Relaxed structures: CaCu2Zn2

In CaCu2Zn2, every Cu atom was replaced by Ge or Pd. Each began in the structure of CaCu2Zn2, and the atoms and the lattice relaxed within its symmetry.

CaCu2Zn2 (I4/mmm), relaxed in vdW-DF2 (VASP):
{"group": "I4/mmm", "cell": {"a": 4.183, "c": 11.182}, "sites": [["Ca", "2a", 0, 0, 0], ["Cu", "4e", 0, 0, 0.3901], ["Zn", "4d", 0, 0.5, 0.25]]}

CaCu2Zn2 (I4/mmm), relaxed in LDA (Quantum ESPRESSO):
{"group": "I4/mmm", "cell": {"a": 3.922, "c": 10.427}, "sites": [["Ca", "2a", 0, 0, 0], ["Cu", "4e", 0, 0, 0.3879], ["Zn", "4d", 0, 0.5, 0.25]]}

CaCu2Zn2 (I4/mmm), relaxed in r2SCAN+SOC (our DFT code):
{"group": "I4/mmm", "cell": {"a": 4.104, "c": 10.26}, "sites": [["Ca", "2a", 0, 0, 0], ["Cu", "4e", 0, 0, 0.3842], ["Zn", "4d", 0, 0.5, 0.25]]}

CaCu2Zn2 (I4/mmm), relaxed in HSE06 (our DFT code):
{"group": "I4/mmm", "cell": {"a": 4.124, "c": 10.7}, "sites": [["Ca", "2a", 0, 0, 0], ["Cu", "4e", 0, 0, 0.3863], ["Zn", "4d", 0, 0.5, 0.25]]}

CaCu2Zn2 (I4/mmm), relaxed in HSE12 (our DFT code):
{"group": "I4/mmm", "cell": {"a": 4.127, "c": 10.719}, "sites": [["Ca", "2a", 0, 0, 0], ["Cu", "4e", 0, 0, 0.3861], ["Zn", "4d", 0, 0.5, 0.25]]}

CaGe2Zn2 (I4/mmm), unstable to distortion according to a learned potential, relaxed in r2SCAN (our DFT code) (doubtful: two programs disagree under PBEsol):
{"group": "I4/mmm", "cell": {"a": 4.254, "c": 10.599}, "sites": [["Ca", "2a", 0, 0, 0], ["Ge", "4e", 0, 0, 0.3828], ["Zn", "4d", 0, 0.5, 0.25]]}

CaGe2Zn2 (I4/mmm), unstable to distortion according to a learned potential, relaxed in PBEsol (our DFT code) (doubtful: two programs disagree under PBEsol):
{"group": "I4/mmm", "cell": {"a": 4.214, "c": 10.618}, "sites": [["Ca", "2a", 0, 0, 0], ["Ge", "4e", 0, 0, 0.3831], ["Zn", "4d", 0, 0.5, 0.25]]}

CaGe2Zn2 (I4/mmm), unstable to distortion according to a learned potential, relaxed in vdW-DF2 (VASP):
{"group": "I4/mmm", "cell": {"a": 4.425, "c": 11.352}, "sites": [["Ca", "2a", 0, 0, 0], ["Ge", "4e", 0, 0, 0.385], ["Zn", "4d", 0, 0.5, 0.25]]}

CaGe2Zn2 (I4/mmm), unstable to distortion according to a learned potential, relaxed in LDA (Quantum ESPRESSO):
{"group": "I4/mmm", "cell": {"a": 4.149, "c": 10.47}, "sites": [["Ca", "2a", 0, 0, 0], ["Ge", "4e", 0, 0, 0.3832], ["Zn", "4d", 0, 0.5, 0.25]]}

CaGe2Zn2 (I4/mmm), unstable to distortion according to a learned potential, relaxed in r2SCAN+SOC (our DFT code):
{"group": "I4/mmm", "cell": {"a": 4.254, "c": 10.6}, "sites": [["Ca", "2a", 0, 0, 0], ["Ge", "4e", 0, 0, 0.3828], ["Zn", "4d", 0, 0.5, 0.25]]}

CaGe2Zn2 (I4/mmm), unstable to distortion according to a learned potential, relaxed in HSE06 (our DFT code):
{"group": "I4/mmm", "cell": {"a": 4.283, "c": 10.699}, "sites": [["Ca", "2a", 0, 0, 0], ["Ge", "4e", 0, 0, 0.3837], ["Zn", "4d", 0, 0.5, 0.25]]}

CaGe2Zn2 (I4/mmm), unstable to distortion according to a learned potential, relaxed in HSE12 (our DFT code):
{"group": "I4/mmm", "cell": {"a": 4.282, "c": 10.663}, "sites": [["Ca", "2a", 0, 0, 0], ["Ge", "4e", 0, 0, 0.3837], ["Zn", "4d", 0, 0.5, 0.25]]}

CaPd2Zn2 (I4/mmm), relaxed in PBEsol (our DFT code):
{"group": "I4/mmm", "cell": {"a": 4.031, "c": 11.252}, "sites": [["Ca", "2a", 0, 0, 0], ["Pd", "4e", 0, 0, 0.3844], ["Zn", "4d", 0, 0.5, 0.25]]}

CaPd2Zn2 (I4/mmm), relaxed in vdW-DF2 (VASP):
{"group": "I4/mmm", "cell": {"a": 4.153, "c": 12.118}, "sites": [["Ca", "2a", 0, 0, 0], ["Pd", "4e", 0, 0, 0.3869], ["Zn", "4d", 0, 0.5, 0.25]]}

CaPd2Zn2 (I4/mmm), relaxed in LDA (Quantum ESPRESSO):
{"group": "I4/mmm", "cell": {"a": 3.939, "c": 11.271}, "sites": [["Ca", "2a", 0, 0, 0], ["Pd", "4e", 0, 0, 0.3856], ["Zn", "4d", 0, 0.5, 0.25]]}

CaPd2Zn2 (I4/mmm), relaxed in r2SCAN+SOC (our DFT code):
{"group": "I4/mmm", "cell": {"a": 4.095, "c": 11.14}, "sites": [["Ca", "2a", 0, 0, 0], ["Pd", "4e", 0, 0, 0.3823], ["Zn", "4d", 0, 0.5, 0.25]]}

CaPd2Zn2 (I4/mmm), relaxed in HSE06 (our DFT code):
{"group": "I4/mmm", "cell": {"a": 4.087, "c": 11.456}, "sites": [["Ca", "2a", 0, 0, 0], ["Pd", "4e", 0, 0, 0.3836], ["Zn", "4d", 0, 0.5, 0.25]]}

CaPd2Zn2 (I4/mmm), relaxed in HSE12 (our DFT code):
{"group": "I4/mmm", "cell": {"a": 4.089, "c": 11.45}, "sites": [["Ca", "2a", 0, 0, 0], ["Pd", "4e", 0, 0, 0.3833], ["Zn", "4d", 0, 0.5, 0.25]]}

CaGe2Zn2 (I4/mmm), held on the lattice of CaCu2Zn2, relaxed in r2SCAN (our DFT code):
{"group": "I4/mmm", "cell": {"a": 4.104, "c": 10.263}, "sites": [["Ca", "2a", 0, 0, 0], ["Ge", "4e", 0, 0, 0.3836], ["Zn", "4d", 0, 0.5, 0.25]]}

CaGe2Zn2 (I4/mmm), held on the lattice of CaCu2Zn2, relaxed in PBEsol (our DFT code):
{"group": "I4/mmm", "cell": {"a": 4.035, "c": 10.398}, "sites": [["Ca", "2a", 0, 0, 0], ["Ge", "4e", 0, 0, 0.385], ["Zn", "4d", 0, 0.5, 0.25]]}

CaGe2Zn2 (I4/mmm), held on the lattice of CaCu2Zn2, relaxed in vdW-DF2 (VASP):
{"group": "I4/mmm", "cell": {"a": 4.183, "c": 11.179}, "sites": [["Ca", "2a", 0, 0, 0], ["Ge", "4e", 0, 0, 0.3868], ["Zn", "4d", 0, 0.5, 0.25]]}

CaGe2Zn2 (I4/mmm), held on the lattice of CaCu2Zn2, relaxed in LDA (Quantum ESPRESSO):
{"group": "I4/mmm", "cell": {"a": 3.922, "c": 10.427}, "sites": [["Ca", "2a", 0, 0, 0], ["Ge", "4e", 0, 0, 0.3865], ["Zn", "4d", 0, 0.5, 0.25]]}

CaGe2Zn2 (I4/mmm), held on the lattice of CaCu2Zn2, relaxed in r2SCAN+SOC (our DFT code):
{"group": "I4/mmm", "cell": {"a": 4.105, "c": 10.258}, "sites": [["Ca", "2a", 0, 0, 0], ["Ge", "4e", 0, 0, 0.3836], ["Zn", "4d", 0, 0.5, 0.25]]}

CaGe2Zn2 (I4/mmm), held on the lattice of CaCu2Zn2, relaxed in HSE06 (our DFT code):
{"group": "I4/mmm", "cell": {"a": 4.125, "c": 10.699}, "sites": [["Ca", "2a", 0, 0, 0], ["Ge", "4e", 0, 0, 0.3855], ["Zn", "4d", 0, 0.5, 0.25]]}

CaGe2Zn2 (I4/mmm), held on the lattice of CaCu2Zn2, relaxed in HSE12 (our DFT code):
{"group": "I4/mmm", "cell": {"a": 4.131, "c": 10.701}, "sites": [["Ca", "2a", 0, 0, 0], ["Ge", "4e", 0, 0, 0.3855], ["Zn", "4d", 0, 0.5, 0.25]]}
